Crystal record: Mn6Ni16Si7 (Fm-3m)

The starting structure is Materials Project mp-22290.

VASP relaxed the atoms and the lattice in PBE, with PBE PAW potentials (Si, Mn_pv, Ni_pv), a 520 eV cutoff, Gaussian smearing of 0.1 eV and 4×4×4 k-points along the computed cell's own vectors. The spins are collinear and spin–orbit coupling is left out, so no moment has an orbital part. An atom's moment is the part within a sphere round it, so the atoms' moments needn't add up to the cell's. In a test, such moments on V to Ni lay typically 0.2 to 0.4 μB from measured ordered moments. In a test, a search of spin orders like the one below ended with antiparallel spins for three in four known antiferromagnets, and with parallel ones for seven in eight ferromagnets.

Computing times, on virtual CPUs of a shared Intel Xeon server
Method | k-points | Work | Runs | Total CPU time
PBE (VASP) | 4×4×4 | 1 cell of 29 atoms, relaxed | 5 | 4 h
A total includes any relaxation, mostly from another method's geometry, and further runs for band edges, spin states, other properties or references, whose cells and meshes can differ.

The PBE formation energy is against the pure elements, each relaxed by the same method, and has no fitted corrections. In a test on known compounds, such values lay typically 0.05 eV per atom from measured enthalpies, and over 0.18 in one case of ten. It doesn't show whether the crystal is stable against other compounds.

The crystal is cubic (Fm-3m). Its 29-atom cell in POSCAR format:
Mn6Ni16Si7
1.0
0 5.5348 5.5348
5.5348 0 5.5348
5.5348 5.5348 0
Si Mn Ni
7 6 16
Direct
0.5 0.5 0.5
0.5 0 0.5
0 0.5 0.5
0.5 0 0
0 0.5 0
0.5 0.5 0
0 0 0.5
0.8058 0.1942 0.8058
0.8058 0.1942 0.1942
0.1942 0.8058 0.8058
0.1942 0.1942 0.8058
0.8058 0.8058 0.1942
0.1942 0.8058 0.1942
0.8348 0.8348 0.8348
0.5044 0.1652 0.1652
0.1652 0.5044 0.1652
0.1652 0.1652 0.5044
0.8348 0.4956 0.8348
0.8348 0.8348 0.4956
0.4956 0.8348 0.8348
0.1652 0.1652 0.1652
0.6176 0.6176 0.6176
0.8528 0.3824 0.3824
0.3824 0.8528 0.3824
0.3824 0.3824 0.8528
0.6176 0.1472 0.6176
0.6176 0.6176 0.1472
0.1472 0.6176 0.6176
0.3824 0.3824 0.3824

Spin moments in μB, in the same order of atoms:
PBE: 0.00 −0.04 −0.04 −0.04 −0.04 −0.04 −0.04 3.47 3.47 3.47 3.47 3.47 3.47 0.16 0.16 0.16 0.16 0.16 0.16 0.16 0.16 0.07 0.07 0.07 0.07 0.07 0.07 0.07 0.07

Net spin moment of the 29-atom cell: PBE gives 22.32 μB
Formation energy: PBE gives −0.425 eV/atom
Volume: PBE gives 11.69 Å³ per atom

In PBE the state given has parallel spins, and no gap or one of under 0.1 eV. Its spins started with sizes of 4 μB on Mn and 1.5 μB on Ni. The crystal was first relaxed from a start with parallel spins, and two other patterns of signs were then tried at that geometry. The first state is the one given. The nearest other had antiparallel spins that cancel, and lay 13 meV per atom of Mn above it. An order that wasn't tried may lie lower. The relaxation kept the symmetry of the atoms and their starting spins. Any distortions of under 0.02 Å were then averaged out.

The measured lattice constant a is 11.1238 Å at 100 K (Ahmed et al., 2018; one of 2 reports), while PBE gives 11.070 Å. The measured ordered moment of Mn is 4.74 μB at 4 K (Ahmed et al., 2018; it includes the orbital moment).